Relaxed structures: Nb2AsP

A uniaxial stress strained Nb2AsP along [001]. Positive strain is tensile. Indices refer to the conventional cell of the ordered crystal (Imm2). On the tetragonal axes of the simpler crystal in which P and As aren't told apart, [001] is of the type <001>. The atoms and the rest of the lattice relaxed, so that the only stress is the imposed one.

Nb2AsP (Imm2), relaxed in PBE (Quantum ESPRESSO):
{"group": "Imm2", "cell": {"a": 3.401, "b": 10.27, "c": 11.591}, "sites": [["As", "2a", 0, 0, 0.0807], ["As", "4d", 0, 0.1675, 0.331], ["Nb", "2a", 0, 0, 0.5045], ["Nb", "2b", 0, 0.5, 0.7498], ["Nb", "4d", 0, 0.1598, 0.7484], ["Nb", "4d", 0, 0.3296, 0.5004], ["P", "2b", 0, 0.5, 0.3351], ["P", "4d", 0, 0.3348, 0.0831]]}

Nb2AsP (Imm2), -1% uniaxial strain along [001], relaxed in PBE (Quantum ESPRESSO):
{"group": "Imm2", "cell": {"a": 3.409, "b": 10.3, "c": 11.475}, "sites": [["As", "2a", 0, 0, 0.0802], ["As", "4d", 0, 0.1675, 0.3306], ["Nb", "2a", 0, 0, 0.5048], ["Nb", "2b", 0, 0.5, 0.7501], ["Nb", "4d", 0, 0.1597, 0.7487], ["Nb", "4d", 0, 0.3296, 0.5008], ["P", "2b", 0, 0.5, 0.3349], ["P", "4d", 0, 0.3348, 0.0828]]}

Nb2AsP (Imm2), +1% uniaxial strain along [001], relaxed in PBE (Quantum ESPRESSO):
{"group": "Imm2", "cell": {"a": 3.393, "b": 10.241, "c": 11.707}, "sites": [["As", "2a", 0, 0, 0.0811], ["As", "4d", 0, 0.1676, 0.3314], ["Nb", "2a", 0, 0, 0.5043], ["Nb", "2b", 0, 0.5, 0.7494], ["Nb", "4d", 0, 0.1598, 0.748], ["Nb", "4d", 0, 0.3296, 0.5001], ["P", "2b", 0, 0.5, 0.3352], ["P", "4d", 0, 0.3347, 0.0833]]}

Nb2AsP (Imm2), +2% uniaxial strain along [001], relaxed in PBE (Quantum ESPRESSO):
{"group": "Imm2", "cell": {"a": 3.385, "b": 10.212, "c": 11.823}, "sites": [["As", "2b", 0, 0.5, 0.0816], ["As", "4d", 0, 0.3324, 0.3318], ["Nb", "2a", 0, 0, 0.7491], ["Nb", "2b", 0, 0.5, 0.5042], ["Nb", "4d", 0, 0.1704, 0.4998], ["Nb", "4d", 0, 0.3402, 0.7477], ["P", "2a", 0, 0, 0.3354], ["P", "4d", 0, 0.1654, 0.0835]]}

Nb2AsP (Imm2), +2% uniaxial strain along [001], other dimensions held, relaxed in PBE (Quantum ESPRESSO):
{"group": "Imm2", "cell": {"a": 3.401, "b": 10.27, "c": 11.823}, "sites": [["As", "2b", 0, 0.5, 0.0814], ["As", "4d", 0, 0.3324, 0.3317], ["Nb", "2a", 0, 0, 0.7493], ["Nb", "2b", 0, 0.5, 0.5043], ["Nb", "4d", 0, 0.1704, 0.4999], ["Nb", "4d", 0, 0.3402, 0.7478], ["P", "2a", 0, 0, 0.3352], ["P", "4d", 0, 0.1653, 0.0834]]}
